Relaxed structures from a DFT study of Bi on C's site in C (Fd-3m)

They can include metastable forms and reference structures, such as a clean host or a free molecule. Learned potentials proposed many of the starting structures, and made any amorphous part.

A periodic cell (BiC127, charge -1), relaxed in DD-RSH-CAM:
128
Lattice="7.1195 -7.1195 0 7.1195 0 7.1195 0 -7.1195 7.1195" pbc="T T T"
C 4.853 -3.953 1.35
C 3.14 -2.247 1.331
C 1.556 -0.645 1.541
C 6.395 -5.464 1.652
C 3.983 -4.878 2.24
C 2.222 -3.12 2.23
C 7.587 -8.495 2.272
C 5.716 -6.616 2.302
C 6.675 -7.548 3.126
C 8.453 -5.778 3.13
C 3.105 -4.002 3.116
C 1.328 -2.249 3.145
C 4.895 -2.214 3.111
C 3.14 -0.436 3.142
C 4.853 -5.767 3.165
C 6.677 -3.957 3.161
C 7.565 -10.231 4.007
C 9.342 -8.454 4.015
C 5.784 -8.447 4.008
C 3.997 -6.664 4.014
C 7.563 -6.666 4.016
C 2.222 -4.888 3.999
C 5.771 -4.878 4.028
C 3.999 -3.111 4.007
C 4.854 -0.454 4.849
C 6.675 -9.339 4.898
C 4.895 -7.558 4.898
C 8.456 -7.56 4.902
C 3.139 -5.787 4.872
C 6.672 -5.775 4.904
C 10.239 -5.783 4.898
C 1.328 -3.974 4.869
C 4.895 -4.008 4.903
C 8.457 -4.002 4.897
C 6.679 -2.265 4.853
C 3.106 -2.221 4.897
C 7.586 -11.966 5.742
C 2.272 -6.646 5.739
C 5.785 -10.229 5.791
C 9.342 -10.223 5.783
C 11.104 -8.464 5.773
C 4.007 -8.45 5.788
C 7.563 -8.448 5.789
C 5.784 -6.67 5.789
C 9.345 -6.671 5.788
C 4.009 -4.89 5.785
C 7.564 -4.893 5.788
C 5.771 -3.132 5.773
C 6.399 -0.753 6.364
C 1.553 -5.579 6.474
C 6.675 -11.111 6.69
C 4.895 -9.34 6.679
C 8.455 -9.336 6.678
C 3.124 -7.559 6.679
C 6.676 -7.56 6.678
C 10.236 -7.564 6.673
C 4.899 -5.781 6.677
C 8.457 -5.781 6.677
C 12.024 -5.79 6.686
C 3.139 -3.977 6.683
C 6.672 -4.009 6.671
C 10.239 -4.003 6.678
C 4.853 -2.269 6.664
C 8.453 -2.234 6.673
C 9.392 -11.962 7.542
C 12.835 -8.526 7.511
Bi 7.445 -13.791 7.57
C 5.714 -11.934 7.622
C 3.997 -10.224 7.574
C 7.563 -10.221 7.571
C 11.116 -10.238 7.559
C 2.274 -8.5 7.593
C 5.784 -8.448 7.568
C 9.345 -8.449 7.566
C 4.011 -6.671 7.567
C 7.565 -6.671 7.567
C 11.126 -6.671 7.566
C 5.784 -4.893 7.566
C 9.345 -4.893 7.566
C 7.563 -3.12 7.562
C 12.024 -7.552 8.447
C 6.675 -2.23 8.444
C 8.453 -11.108 8.46
C 6.672 -9.333 8.463
C 10.239 -9.339 8.455
C 4.899 -7.561 8.457
C 8.458 -7.561 8.456
C 3.124 -5.783 8.455
C 6.676 -5.782 8.455
C 10.236 -5.778 8.459
C 4.895 -4.002 8.454
C 8.455 -4.007 8.455
C 11.126 -12.011 9.346
C 9.345 -10.225 9.346
C 12.904 -10.231 9.343
C 4.01 -8.452 9.349
C 7.564 -8.449 9.345
C 11.131 -8.446 9.342
C 5.784 -6.672 9.345
C 9.345 -6.671 9.345
C 7.562 -4.893 9.345
C 9.393 -13.816 9.395
C 7.528 -11.934 9.423
C 5.771 -10.209 9.36
C 10.236 -11.12 10.236
C 8.457 -9.34 10.236
C 12.019 -9.337 10.233
C 6.672 -7.566 10.229
C 10.239 -7.559 10.235
C 4.895 -5.783 10.236
C 8.455 -5.782 10.231
C 6.674 -4.002 10.235
C 11.117 -13.797 11.12
C 9.345 -12.011 11.131
C 12.904 -12.014 11.126
C 7.562 -10.231 11.126
C 11.126 -10.231 11.126
C 5.771 -8.464 11.106
C 9.346 -8.45 11.122
C 7.563 -6.675 11.117
C 12.02 -11.124 12.02
C 10.237 -9.341 12.016
C 8.453 -7.564 12.003
C 6.675 -5.793 12.007
C 12.836 -13.844 12.831
C 7.529 -8.527 12.83
C 11.131 -12.015 12.911
C 9.346 -10.235 12.906
